Relaxed structures: WTe2

Biaxial strain was applied to a sheet of WTe2 in its plane. Positive strain is tensile. Only the atoms relaxed in the strained cells.

A sheet of WTe2, -1.6% biaxial strain in its plane, relaxed in PBEsol (VASP):
6
Lattice="3.3815 0 0 0 6.1477 0 0 0 17.191" pbc="T T F"
Te 0 4.298 6.492
Te 1.691 1.274 7.094
W 1.691 3.679 8.496
W 0 5.882 8.694
Te 0 2.139 10.095
Te 1.691 5.262 10.698

A sheet of WTe2, -0.8% biaxial strain in its plane, relaxed in PBEsol (VASP):
6
Lattice="3.409 0 0 0 6.1977 0 0 0 17.191" pbc="T T F"
Te 0 4.332 6.501
Te 1.705 1.283 7.109
W 1.705 3.711 8.495
W 0 5.927 8.695
Te 0 2.158 10.08
Te 1.705 5.307 10.688

A sheet of WTe2, +0.8% biaxial strain in its plane, relaxed in PBEsol (VASP):
6
Lattice="3.464 0 0 0 6.2977 0 0 0 17.191" pbc="T T F"
Te 0 4.397 6.521
Te 1.732 1.3 7.137
W 1.732 3.775 8.493
W 0 6.019 8.696
Te 0 2.196 10.053
Te 1.732 5.396 10.668

A sheet of WTe2, +1.6% biaxial strain in its plane, relaxed in PBEsol (VASP):
6
Lattice="3.4915 0 0 0 6.3476 0 0 0 17.191" pbc="T T F"
Te 0 4.431 6.531
Te 1.746 1.307 7.15
W 1.746 3.806 8.492
W 0 6.065 8.697
Te 0 2.217 10.04
Te 1.746 5.441 10.658
